Au5InF8 (C2/m)

This crystal was modelled from Ag5InF8 (C2/m) by replacing Ag by Au.

VASP relaxed the cell in HSE06, with PBE PAW potentials (F, In_d, Au), a 520 eV cutoff, Gaussian smearing of 0.1 eV, 25% exact exchange screened at 0.2 1/Å, and energies, forces and stresses corrected to twice the k-points along each axis by r2SCAN's change. That geometry also served for SOGGA (VASP). A copy was also relaxed with r2SCAN (VASP) and PBEsol (GPAW).

Computing times, on virtual CPUs of a shared Intel Xeon server
Method | k-points | One run
HSE06 (VASP) | 2×2×2 | not given
PBEsol (GPAW) | 5×5×5 | 2.3 min on 8 CPUs
r2SCAN (VASP) | 5×5×5 | not given
SOGGA (VASP) | 5×5×5 | not given
One run is the wall time to compute the 14-atom cell from scratch, at fixed geometry with those k-points, plus any analysis of its bands, orbitals and charges, which differs between methods. Semilocal runs correct the energies, forces and stresses of HSE06 (VASP) for a coarse k-mesh, and a single run's time leaves them out.

An atom moved by 1.7 Å as the cell relaxed, so its bonds may not be those that it was built with. The cell's proportions changed by 131% as it relaxed. A machine-learned potential finds that this structure, once disturbed, distorts and gains at least 18 meV per atom. SOGGA is a GGA for solids, which keeps the gradient expansion to second order. SOGGA typically makes a semiconductor's gap 1.2 eV too narrow. The HSE06 k-mesh is coarse, which can put its gap about 0.1 eV off.

data_Au5InF8
_symmetry_space_group_name_H-M 'C2/m'
_symmetry_Int_Tables_number 12
_cell_length_a 10.492
_cell_length_b 6.956
_cell_length_c 7.848
_cell_angle_alpha 90
_cell_angle_beta 100.28
_cell_angle_gamma 90
loop_
_atom_site_label
_atom_site_fract_x
_atom_site_fract_y
_atom_site_fract_z
F1 0.065 0 0.2637
F2 0.6733 0 0.0719
F3 0.1369 0.2067 0.5976
Au1 0 0 0
Au2 0.25 0.25 0
Au3 0.3662 0 0.4004
In1 0 0 0.5

Method | Band gap (eV) | Formation energy (eV/atom) | Volume per atom (Å³)
HSE06 | 1.97 | −1.121 | 20.13
r2SCAN | 0.75 | −1.197 | 18.28
PBEsol | 0.40 | −0.941 | 18.13
SOGGA | 0.67 | n/a | n/a

In HSE06 the valence edge is mainly Au d. The machine-learned potential PET-MAD-S 1.6 has no result, as it relaxes the crystal to another structure.